Computed properties of ScHf2P (Cmcm)

ScHf2P was derived from ScZr2As (Cmcm) by replacing Zr by Hf, then replacing As by P.

Method
Structure relaxed by r2SCAN in our DFT code. Relaxed separately: the hybrid HSE06 (our DFT code), PBEsol (our DFT code) and the machine-learned potential SevenNet-l3i5.

Computing times, on virtual CPUs of a shared AMD EPYC server
Method | k-points | One run
r2SCAN (our DFT code) | 11×11×4 | 2.2 min on 1 CPU
r2SCAN (VASP) | 11×11×4 | not given
PBEsol (our DFT code) | 11×11×4 | 77 s on 1 CPU
MS0 (VASP) | 11×11×4 | not given
HSE06 (our DFT code) | 10×10×4 | 57 s on 12 CPUs
SevenNet-l3i5 | n/a | under 1 s on 1 CPU
One run is the wall time to compute the 8-atom cell from scratch, at fixed geometry with those k-points, plus any analysis of its bands, orbitals and charges, which differs between methods.

The formation energy's elemental references include orthorhombic P. HSE06 tends to make a metal's bands too wide and its moments too large, so a GGA is often nearer to measurement. The density of states is a broadened average over interpolated bands, and can be 20% or more from the value at the Fermi level itself. The k-mesh alone can make changes of about 3% in the density of states, so its trend here is hardly resolved.

Structure
The crystal is orthorhombic (Cmcm). Its primitive cell in extended XYZ format, in Å:
8
Lattice="1.7603 -5.3175 0 1.7603 5.3175 0 0 0 8.3414" pbc="T T T"
Sc 1.76 -4.62 2.085
Sc 1.76 4.62 6.256
P 1.76 2.805 2.085
P 1.76 -2.805 6.256
Hf 1.76 -1.482 0.385
Hf 1.76 1.482 7.956
Hf 1.76 1.482 4.556
Hf 1.76 -1.482 3.786

Stability
At 0 K, SevenNet-l3i5 finds no imaginary vibration in a supercell of 64 atoms.

Properties
Formation energy (eV/atom): r2SCAN gives −0.832, HSE06 gives −0.845, PBEsol gives −0.814, SevenNet-l3i5 gives −0.795
Volume per atom (Å³): r2SCAN gives 19.52, HSE06 gives 19.63, PBEsol gives 18.94, SevenNet-l3i5 gives 19.65
Bulk modulus (GPa): SevenNet-l3i5 gives 112
Density of states within 0.4 eV of E_F (states/eV per atom): r2SCAN gives 0.75, HSE06 gives 0.61, PBEsol gives 0.81

It has no band gap in r2SCAN, and the states at the Fermi level are mainly Hf d and Sc d. It has none in HSE06 either.